Relaxed structures: SnTe

The crystal structure of SnTe was changed from I4/mmm to zinc blende, NiAs type or rocksalt. The composition was held, and the atoms and the lattice relaxed within each structure's symmetry.

SnTe (I4/mmm), unstable to distortion according to a learned potential, relaxed in r2SCAN (our DFT code):
{"group": "I4/mmm", "cell": {"a": 4.527, "c": 13.372}, "sites": [["Sn", "4e", 0, 0, 0.1372], ["Te", "4e", 0, 0, 0.3554]]}

SnTe (I4/mmm), unstable to distortion according to a learned potential, relaxed in PBEsol (our DFT code):
{"group": "I4/mmm", "cell": {"a": 4.432, "c": 12.796}, "sites": [["Sn", "4e", 0, 0, 0.13], ["Te", "4e", 0, 0, 0.3613]]}

SnTe (I4/mmm), unstable to distortion according to a learned potential, relaxed in MS-B86bl (VASP):
{"group": "I4/mmm", "cell": {"a": 4.491, "c": 13.116}, "sites": [["Sn", "4e", 0, 0, 0.1344], ["Te", "4e", 0, 0, 0.3587]]}

SnTe (F-43m), unstable to distortion according to a learned potential, relaxed in MS-B86bl (VASP):
{"group": "F-43m", "cell": {"a": 7.185}, "sites": [["Sn", "4a", 0, 0, 0], ["Te", "4d", 0.25, 0.25, 0.75]]}

SnTe (F-43m), unstable to distortion according to a learned potential, relaxed in LDA (CP2K):
{"group": "F-43m", "cell": {"a": 7.018}, "sites": [["Sn", "4a", 0, 0, 0], ["Te", "4d", 0.25, 0.25, 0.75]]}

SnTe (P63/mmc), relaxed in MS-B86bl (VASP):
{"group": "P6_3/mmc", "cell": {"a": 4.367, "c": 7.837}, "sites": [["Sn", "2a", 0, 0, 0], ["Te", "2c", "1/3", "2/3", 0.25]]}

SnTe (P63/mmc), relaxed in LDA (CP2K):
{"group": "P6_3/mmc", "cell": {"a": 4.304, "c": 7.751}, "sites": [["Sn", "2a", 0, 0, 0], ["Te", "2c", "1/3", "2/3", 0.25]]}

SnTe (Fm-3m), relaxed in r2SCAN (our DFT code):
{"group": "Fm-3m", "cell": {"a": 6.37}, "sites": [["Sn", "4a", 0, 0, 0], ["Te", "4b", 0, 0, 0.5]]}

SnTe (Fm-3m), relaxed in MS-B86bl (VASP):
{"group": "Fm-3m", "cell": {"a": 6.346}, "sites": [["Sn", "4a", 0, 0, 0], ["Te", "4b", 0, 0, 0.5]]}
